Relaxed structures: W8Ir8MnCo15

A second Mn atom was put on Co sites at different distances from the first, in Mn-doped WIrCo2. All runs used one cell of 32 atoms, in which the atoms and the lattice relaxed.

W8Ir8MnCo15 (Cm), spin-polarized, relaxed in r2SCAN:
{"group": "Cm", "cell": {"a": 10.441, "b": 8.494, "c": 9.2, "beta": 90.32}, "sites": [["Co", "2a", 0.0041, 0.5, 0.081], ["Co", "2a", 0.1327, 0.5, 0.3377], ["Co", "2a", 0.1328, 0, 0.3374], ["Co", "2a", 0.2549, 0, 0.5814], ["Co", "2a", 0.2554, 0.5, 0.581], ["Co", "2a", 0.382, 0.5, 0.8324], ["Co", "2a", 0.3839, 0, 0.8361], ["Co", "4b", 0.008, 0.2513, 0.9188], ["Co", "4b", 0.135, 0.2509, 0.6627], ["Co", "4b", 0.254, 0.2496, 0.4208], ["Co", "4b", 0.3845, 0.248, 0.1655], ["Ir", "2a", 0.009, 0.5, 0.5869], ["Ir", "2a", 0.0092, 0, 0.5865], ["Ir", "2a", 0.2565, 0.5, 0.0884], ["Ir", "2a", 0.2571, 0, 0.0857], ["Ir", "4b", 0.0083, 0.2498, 0.4125], ["Ir", "4b", 0.2608, 0.2505, 0.9129], ["Mn", "2a", 0.4988, 0.5, 0.0739], ["W", "2a", 0.1271, 0.5, 0.8311], ["W", "2a", 0.1316, 0, 0.8259], ["W", "2a", 0.3734, 0.5, 0.3366], ["W", "2a", 0.3744, 0, 0.3315], ["W", "4b", 0.1285, 0.2545, 0.171], ["W", "4b", 0.3777, 0.2496, 0.669]]}

W8Ir8MnCo15 (Cm), spin-polarized, relaxed in PBEsol:
{"group": "Cm", "cell": {"a": 10.4, "b": 8.37, "c": 9.104, "beta": 90.1}, "sites": [["Co", "2a", 0.0043, 0.5, 0.42], ["Co", "2a", 0.0045, 0, 0.4197], ["Co", "2a", 0.1339, 0.5, 0.1642], ["Co", "2a", 0.1346, 0, 0.1638], ["Co", "2a", 0.2538, 0, 0.9201], ["Co", "2a", 0.3842, 0.5, 0.6645], ["Co", "2a", 0.3843, 0, 0.6646], ["Co", "4b", 0.0046, 0.2499, 0.5802], ["Co", "4b", 0.1339, 0.2498, 0.8351], ["Co", "4b", 0.2537, 0.2498, 0.0803], ["Co", "4b", 0.3839, 0.2497, 0.3357], ["Ir", "2a", 0.0107, 0.5, 0.9153], ["Ir", "2a", 0.0113, 0, 0.9143], ["Ir", "2a", 0.2609, 0.5, 0.4147], ["Ir", "2a", 0.261, 0, 0.4147], ["Ir", "4b", 0.0106, 0.2498, 0.0854], ["Ir", "4b", 0.2611, 0.2498, 0.5851], ["Mn", "2a", 0.2539, 0.5, 0.9203], ["W", "2a", 0.1258, 0, 0.6665], ["W", "2a", 0.1264, 0.5, 0.668], ["W", "2a", 0.3748, 0.5, 0.1655], ["W", "2a", 0.3758, 0, 0.1672], ["W", "4b", 0.1252, 0.25, 0.3332], ["W", "4b", 0.3753, 0.2518, 0.8333]]}

W4Ir4MnCo7 (Cm), close pair, spin-polarized, relaxed in r2SCAN (doubtful):
{"group": "Cm", "cell": {"a": 10.44, "b": 8.493, "c": 9.224, "beta": 90.3}, "sites": [["Co", "2a", 0.0041, 0.5, 0.081], ["Co", "2a", 0.1323, 0.5, 0.3382], ["Co", "2a", 0.1331, 0, 0.3366], ["Co", "2a", 0.2551, 0.5, 0.5788], ["Co", "2a", 0.2551, 0, 0.5803], ["Co", "2a", 0.3836, 0, 0.8371], ["Co", "4b", 0.0079, 0.2505, 0.9205], ["Co", "4b", 0.1348, 0.2508, 0.6624], ["Co", "4b", 0.2543, 0.2491, 0.4202], ["Co", "4b", 0.3845, 0.2484, 0.1664], ["Ir", "2a", 0.0089, 0.5, 0.586], ["Ir", "2a", 0.0094, 0, 0.5858], ["Ir", "2a", 0.2557, 0.5, 0.0895], ["Ir", "2a", 0.2577, 0, 0.0852], ["Ir", "4b", 0.0089, 0.2493, 0.4127], ["Ir", "4b", 0.2611, 0.2501, 0.9138], ["Mn", "2a", 0.3793, 0.5, 0.8333], ["Mn", "2a", 0.4996, 0.5, 0.0752], ["W", "2a", 0.127, 0.5, 0.8294], ["W", "2a", 0.1324, 0, 0.8251], ["W", "2a", 0.3735, 0.5, 0.3362], ["W", "2a", 0.3753, 0, 0.3309], ["W", "4b", 0.1283, 0.2545, 0.1709], ["W", "4b", 0.3776, 0.2504, 0.6689]]}

W4Ir4MnCo7 (Cm), close pair, spin-polarized, relaxed in PBEsol:
{"group": "Cm", "cell": {"a": 10.395, "b": 8.371, "c": 9.116, "beta": 90.04}, "sites": [["Co", "2a", 0.004, 0.5, 0.4204], ["Co", "2a", 0.0043, 0, 0.4205], ["Co", "2a", 0.134, 0, 0.1624], ["Co", "2a", 0.2533, 0, 0.9191], ["Co", "2a", 0.384, 0, 0.6636], ["Co", "2a", 0.3849, 0.5, 0.6645], ["Co", "4b", 0.0044, 0.25, 0.5808], ["Co", "4b", 0.1345, 0.2505, 0.836], ["Co", "4b", 0.2535, 0.2488, 0.0792], ["Co", "4b", 0.3841, 0.2499, 0.3362], ["Ir", "2a", 0.0104, 0.5, 0.9146], ["Ir", "2a", 0.0114, 0, 0.9141], ["Ir", "2a", 0.2611, 0, 0.4146], ["Ir", "2a", 0.2615, 0.5, 0.416], ["Ir", "4b", 0.01, 0.2503, 0.0854], ["Ir", "4b", 0.2611, 0.2498, 0.5853], ["Mn", "2a", 0.1336, 0.5, 0.1651], ["Mn", "2a", 0.254, 0.5, 0.9202], ["W", "2a", 0.1258, 0, 0.6664], ["W", "2a", 0.1265, 0.5, 0.6682], ["W", "2a", 0.3732, 0.5, 0.1656], ["W", "2a", 0.3763, 0, 0.1679], ["W", "4b", 0.1259, 0.252, 0.3325], ["W", "4b", 0.3757, 0.2519, 0.8331]]}

W4Ir4MnCo7 (Pm), middle pair, spin-polarized, relaxed in r2SCAN:
{"group": "Pm", "cell": {"a": 5.223, "b": 4.256, "c": 9.241, "beta": 90.62}, "sites": [["Co", "1a", 0.4853, 0, 0.1686], ["Co", "1a", 0.7384, 0, 0.4182], ["Co", "1a", 0.9846, 0, 0.6606], ["Co", "1b", 0.2265, 0.5, 0.0824], ["Co", "1b", 0.4788, 0.5, 0.8319], ["Co", "1b", 0.7428, 0.5, 0.5776], ["Co", "1b", 0.9777, 0.5, 0.338], ["Ir", "1a", 0.2309, 0, 0.4136], ["Ir", "1a", 0.7441, 0, 0.9124], ["Ir", "1b", 0.2347, 0.5, 0.587], ["Ir", "1b", 0.7241, 0.5, 0.0869], ["Mn", "1a", 0.2602, 0, 0.9287], ["W", "1a", 0.5066, 0, 0.6638], ["W", "1a", 0.9857, 0, 0.1744], ["W", "1b", 0.4919, 0.5, 0.3301], ["W", "1b", 0.9909, 0.5, 0.8257]]}

W4Ir4MnCo7 (Pm), middle pair, spin-polarized, relaxed in PBEsol:
{"group": "Pm", "cell": {"a": 5.205, "b": 4.186, "c": 9.098, "beta": 90.24}, "sites": [["Co", "1a", 0.244, 0, 0.9202], ["Co", "1a", 0.4821, 0, 0.1649], ["Co", "1a", 0.7408, 0, 0.4198], ["Co", "1a", 0.9826, 0, 0.6638], ["Co", "1b", 0.4817, 0.5, 0.8365], ["Co", "1b", 0.7414, 0.5, 0.58], ["Co", "1b", 0.9812, 0.5, 0.3357], ["Ir", "1a", 0.2277, 0, 0.415], ["Ir", "1a", 0.7294, 0, 0.9143], ["Ir", "1b", 0.2281, 0.5, 0.5854], ["Ir", "1b", 0.728, 0.5, 0.0849], ["Mn", "1b", 0.2421, 0.5, 0.0794], ["W", "1a", 0.4998, 0, 0.6665], ["W", "1a", 0.9984, 0, 0.1671], ["W", "1b", 0.4966, 0.5, 0.3324], ["W", "1b", 0.9993, 0.5, 0.834]]}

W4Ir4MnCo7 (Cm), far pair, spin-polarized, relaxed in r2SCAN:
{"group": "Cm", "cell": {"a": 10.441, "b": 8.522, "c": 9.232, "beta": 90.6}, "sites": [["Co", "2a", 0.0043, 0.5, 0.0816], ["Co", "2a", 0.1298, 0, 0.333], ["Co", "2a", 0.1325, 0.5, 0.3374], ["Co", "2a", 0.2546, 0.5, 0.5814], ["Co", "2a", 0.3806, 0.5, 0.8341], ["Co", "2a", 0.3826, 0, 0.8376], ["Co", "4b", 0.0072, 0.252, 0.9204], ["Co", "4b", 0.1356, 0.2527, 0.6647], ["Co", "4b", 0.2574, 0.251, 0.4204], ["Co", "4b", 0.3858, 0.2489, 0.1646], ["Ir", "2a", 0.0062, 0, 0.588], ["Ir", "2a", 0.007, 0.5, 0.5855], ["Ir", "2a", 0.2566, 0.5, 0.088], ["Ir", "2a", 0.2574, 0, 0.0852], ["Ir", "4b", 0.01, 0.2494, 0.4127], ["Ir", "4b", 0.2597, 0.2499, 0.9126], ["Mn", "2a", 0.2493, 0, 0.5722], ["Mn", "2a", 0.4995, 0.5, 0.0755], ["W", "2a", 0.1246, 0.5, 0.8309], ["W", "2a", 0.128, 0, 0.8302], ["W", "2a", 0.3739, 0.5, 0.3358], ["W", "2a", 0.3795, 0, 0.3258], ["W", "4b", 0.1298, 0.255, 0.1719], ["W", "4b", 0.3796, 0.2539, 0.6718]]}

W4Ir4MnCo7 (Cm), far pair, spin-polarized, relaxed in PBEsol:
{"group": "Cm", "cell": {"a": 10.414, "b": 8.372, "c": 9.096, "beta": 90.22}, "sites": [["Co", "2a", 0.0035, 0.5, 0.4208], ["Co", "2a", 0.1345, 0.5, 0.164], ["Co", "2a", 0.1345, 0, 0.1637], ["Co", "2a", 0.2538, 0, 0.9201], ["Co", "2a", 0.3842, 0.5, 0.6643], ["Co", "2a", 0.3847, 0, 0.6638], ["Co", "4b", 0.0038, 0.2501, 0.5803], ["Co", "4b", 0.1338, 0.2499, 0.8354], ["Co", "4b", 0.2539, 0.2496, 0.0802], ["Co", "4b", 0.3839, 0.2495, 0.3354], ["Ir", "2a", 0.0109, 0.5, 0.9149], ["Ir", "2a", 0.0113, 0, 0.9142], ["Ir", "2a", 0.261, 0.5, 0.415], ["Ir", "2a", 0.2614, 0, 0.4142], ["Ir", "4b", 0.0108, 0.2502, 0.0853], ["Ir", "4b", 0.2609, 0.2497, 0.5853], ["Mn", "2a", 0.004, 0, 0.4202], ["Mn", "2a", 0.2537, 0.5, 0.9211], ["W", "2a", 0.1253, 0, 0.6648], ["W", "2a", 0.127, 0.5, 0.6679], ["W", "2a", 0.3761, 0.5, 0.1663], ["W", "2a", 0.3763, 0, 0.1665], ["W", "4b", 0.1252, 0.2482, 0.3336], ["W", "4b", 0.375, 0.2517, 0.8337]]}

WIrCo2 (Ama2), spin-polarized, relaxed in r2SCAN:
{"group": "Ama2", "cell": {"a": 4.234, "b": 9.168, "c": 5.219}, "sites": [["Co", "4b", 0.25, 0.1637, 0.482], ["Co", "4b", 0.25, 0.4192, 0.7404], ["Ir", "4b", 0.25, 0.4128, 0.2316], ["W", "4b", 0.25, 0.1683, 0.9968]]}
